Relaxed structures: GeSc2Se2Te2

Films of GeSc2Se2Te2 with (100) faces were cut to different thicknesses. Each has the bulk's composition, and bare surfaces. Indices refer to the conventional cell of the ordered crystal (Imm2). The in-plane lattice was held at the bulk's, and all atoms relaxed.

GeSc2Se2Te2 (Imm2), relaxed in PBE (GPAW):
{"group": "Imm2", "cell": {"a": 5.689, "b": 5.774, "c": 11.32}, "sites": [["Ge", "2a", 0, 0, 0.017], ["Sc", "2a", 0, 0, 0.4887], ["Sc", "2b", 0, 0.5, 0.7407], ["Se", "2a", 0, 0, 0.2544], ["Se", "2b", 0, 0.5, 0.5045], ["Te", "2a", 0, 0, 0.7451], ["Te", "2b", 0, 0.5, 0.9995]]}

The (100) surface of GeSc2Se2Te2 (Imm2), 5.7 Å film, relaxed in PBE (GPAW):
14
Lattice="5.7744 0 0 0 11.3191 0 0 0 15.8507" pbc="T T F"
Te 2.887 2.54 5.872
Te 0 5.523 6.03
Ge 2.887 6.059 6.393
Se 2.887 8.699 6.605
Sc 0 2.675 6.714
Se 0 0.028 6.949
Sc 2.887 11.262 7.028
Sc 0 5.603 8.823
Se 2.887 5.688 8.902
Sc 2.887 8.334 9.137
Se 0 3.039 9.245
Ge 0 0.399 9.458
Te 2.887 11.183 9.82
Te 0 8.2 9.979

The (100) surface of GeSc2Se2Te2 (Imm2), 8.6 Å film, relaxed in PBE (GPAW):
21
Lattice="5.7744 0 0 0 11.3191 0 0 0 18.7014" pbc="T T F"
Te 2.887 2.639 5.862
Te 0 5.507 6.394
Se 0 0.039 6.52
Se 2.887 8.644 6.65
Sc 2.887 11.225 6.56
Ge 2.887 6.104 6.711
Sc 0 2.661 6.752
Te 2.887 0.179 9.351
Se 0 2.865 9.351
Sc 0 5.54 9.351
Se 2.887 5.75 9.351
Te 0 8.381 9.351
Sc 2.887 8.486 9.351
Ge 0 11.183 9.351
Sc 0 2.661 11.95
Ge 2.887 6.104 11.99
Se 2.887 8.644 12.051
Sc 2.887 11.225 12.142
Se 0 0.039 12.181
Te 0 5.507 12.307
Te 2.887 2.639 12.84
